Relaxed structures: Ca3WO6

Hydrostatic pressure was applied to Ca3WO6. The atoms and the lattice relaxed at each pressure.

Ca3WO6 (R-3), relaxed in PBEsol (VASP):
{"group": "R-3", "cell": {"a": 9.335, "c": 10.948}, "sites": [["Ca", "18f", 0.0419, 0.7722, 0.7054], ["O", "18f", 0.0265, 0.8481, 0.3955], ["O", "18f", 0.0276, 0.8413, 0.9035], ["W", "3a", 0, 0, 0], ["W", "3b", 0, 0, 0.5]]}

Ca3WO6 (R-3), at 4 GPa, relaxed in PBEsol (VASP):
{"group": "R-3", "cell": {"a": 9.248, "c": 10.805}, "sites": [["Ca", "18f", 0.0424, 0.772, 0.7047], ["O", "18f", 0.0257, 0.8391, 0.9026], ["O", "18f", 0.0269, 0.8473, 0.3947], ["W", "3a", 0, 0, 0], ["W", "3b", 0, 0, 0.5]]}

Ca3WO6 (R-3), at 8 GPa, relaxed in PBEsol (VASP):
{"group": "R-3", "cell": {"a": 9.173, "c": 10.68}, "sites": [["Ca", "18f", 0.0429, 0.7719, 0.7041], ["O", "18f", 0.0242, 0.8375, 0.9018], ["O", "18f", 0.0273, 0.8467, 0.3941], ["W", "3a", 0, 0, 0], ["W", "3b", 0, 0, 0.5]]}

Ca3WO6 (R-3), at 16 GPa, relaxed in PBEsol (VASP):
{"group": "R-3", "cell": {"a": 9.051, "c": 10.459}, "sites": [["Ca", "18f", 0.0439, 0.7718, 0.7027], ["O", "18f", 0.022, 0.8351, 0.9003], ["O", "18f", 0.0281, 0.8458, 0.3929], ["W", "3a", 0, 0, 0], ["W", "3b", 0, 0, 0.5]]}
